Relaxed structures: Au2SnSb

In Au2SnSb, every Au atom was replaced by Ni, Cu or Pd. Each began in the structure of Au2SnSb, and the atoms and the lattice relaxed within its symmetry.

Cu2SnSb (Pmc21), held on the lattice of Au2SnSb, relaxed in PBEsol (VASP):
{"group": "Pmc2_1", "cell": {"a": 3.9, "b": 4.125, "c": 10.821}, "sites": [["Cu", "2a", 0, 0.2437, 0.0179], ["Cu", "2b", 0.5, 0.2556, 0.1634], ["Sb", "2b", 0.5, 0.2514, 0.4755], ["Sn", "2a", 0, 0.2465, 0.7375]]}
